Crystal record: SrNi2Ta2O9 (Cmc21)

The starting structure is that of SrBi2Ta2O9 (Cmc21), with Bi replaced by Ni.

Method
VASP relaxed the atoms and the lattice in PBE+U, with PBE PAW potentials (O, Ni_pv, Sr_sv, Ta_pv), a 520 eV cutoff, Gaussian smearing of 0.05 eV, U = 6.2 eV on Ni d and 4×4×4 k-points along the computed cell's own vectors. r2SCAN was run once at that geometry, with no U, from the same starting spins. The spins are collinear and spin–orbit coupling is left out, so no moment has an orbital part. An atom's moment is the part within a sphere round it, so the atoms' moments needn't add up to the cell's. In a test, such moments on V to Ni lay typically 0.2 to 0.4 μB from measured ordered moments. In a test, a search of spin orders like the one below ended with antiparallel spins for three in four known antiferromagnets, and with parallel ones for seven in eight ferromagnets.

Computing times, on virtual CPUs of a shared server
Method | k-points | Work | Runs | Total CPU time
PBE+U (VASP) | 4×4×4 | 1 cell of 28 atoms, relaxed | 11 | 38 h
r2SCAN (VASP) | 4×4×4 | 1 cell of 28 atoms, fixed geometry | 1 | 2.1 h
A total includes any relaxation, mostly from another method's geometry, and further runs for band edges, spin states, other properties or references, whose cells and meshes can differ.

The atoms moved far, or the cell changed much in shape, as it relaxed. So its bonds may not be those of the starting structure. In a metal, r2SCAN tends to overstate moments. The PBE+U formation energy is against the pure elements, each relaxed by the same method but with no U on Ni. It includes the fitted corrections of Wang et al. (2021) that the Materials Project uses: −0.687 eV for each O and −2.541 eV for each Ni. In a test on known compounds, such values lay typically 0.05 eV per atom from measured enthalpies, and over 0.18 in one case of ten. It doesn't show whether the crystal is stable against other compounds.

Results
Property | Method and value
Net spin moment of the 28-atom cell | PBE+U gives 4.00 μB, r2SCAN gives 5.86 μB
Formation energy | PBE+U gives −2.457 eV/atom
Volume | PBE+U gives 13.09 Å³ per atom

In PBE+U the state given has antiparallel spins that don't cancel, and no gap or one of under 0.1 eV. Its spins started with sizes of 1 μB on Ni. The crystal was first relaxed from a start with parallel spins, and two other patterns of signs were then tried at that geometry. The first state is the one given. The nearest other had antiparallel spins that cancel, and lay 102 meV per atom of Ni above it. An order that wasn't tried may lie lower. The relaxation kept the symmetry of the atoms and their starting spins. Any distortions of under 0.02 Å were then averaged out. r2SCAN reached another spin state than PBE+U did.

Structure
The crystal is orthorhombic (Cmc21). Its 28-atom cell in extended XYZ format, in Å:
28
Lattice="0 5.5395 0 0 0 5.517 11.9923 -2.7697 0" pbc="T T T"
O 2.21 2.726 4.464
O 9.782 0.044 1.706
O 2.21 2.814 1.706
O 9.782 -0.044 4.464
O 1.616 -0.025 4.415
O 10.376 2.795 1.656
O 1.616 0.025 1.656
O 10.376 2.744 4.415
O 5.85 -0.907 3.733
O 6.142 3.677 0.974
O 0 1.681 3.056
O 0 3.858 0.298
O 3.905 0.656 3.07
O 8.087 2.114 0.311
O 3.905 -0.656 0.311
O 8.087 3.426 3.07
O 6.142 1.863 3.733
O 5.85 0.907 0.974
Ni 5.07 0.582 4.721
Ni 6.923 2.188 1.963
Ni 5.07 -0.582 1.963
Ni 6.923 3.351 4.721
Sr 0 1.399 0.261
Sr 0 4.141 3.02
Ta 2.119 4.187 0.273
Ta 2.119 1.353 3.032
Ta 9.873 1.417 0.273
Ta 9.873 -1.417 3.032

Spin moments in μB, in the same order of atoms:
PBE+U: 0.00 0.00 0.00 0.00 −0.01 −0.01 −0.01 −0.01 −0.40 −0.40 −0.02 −0.02 −0.08 −0.08 −0.08 −0.08 −0.40 −0.40 1.54 1.54 1.54 1.54 0.00 0.00 0.02 0.02 0.02 0.02
r2SCAN: 0.00 0.00 0.00 0.00 0.00 0.00 0.00 0.00 0.14 0.14 0.00 0.00 0.04 0.04 0.04 0.04 0.14 0.14 1.23 1.23 1.23 1.23 0.00 0.00 0.01 0.01 0.01 0.01